Relaxed structures: CoI2

In a sheet of CoI2, every I atom was replaced by Cl or Br. Each began in the structure of CoI2, and the atoms and the in-plane lattice relaxed within its symmetry.

A sheet of CoI2, spin-polarized, relaxed in PBEsol (Quantum ESPRESSO):
3
Lattice="3.785 0 0 -1.8925 3.2779 0 0 0 15.8971" pbc="T T F"
I 1.892 1.093 6.525
Co 0 0 7.949
I 0 2.185 9.372

A sheet of CoCl2, spin-polarized, relaxed in PBEsol (Quantum ESPRESSO):
3
Lattice="3.4094 0 0 -1.7047 2.9526 0 0 0 15.4875" pbc="T T F"
Cl 1.705 0.984 6.401
Co 0 0 7.744
Cl 0 1.968 9.086

A sheet of CoBr2, spin-polarized, relaxed in PBEsol (Quantum ESPRESSO):
3
Lattice="3.6121 0 0 -1.8061 3.1282 0 0 0 15.6527" pbc="T T F"
Br 1.806 1.043 6.396
Co 0 0 7.826
Br 0 2.085 9.257
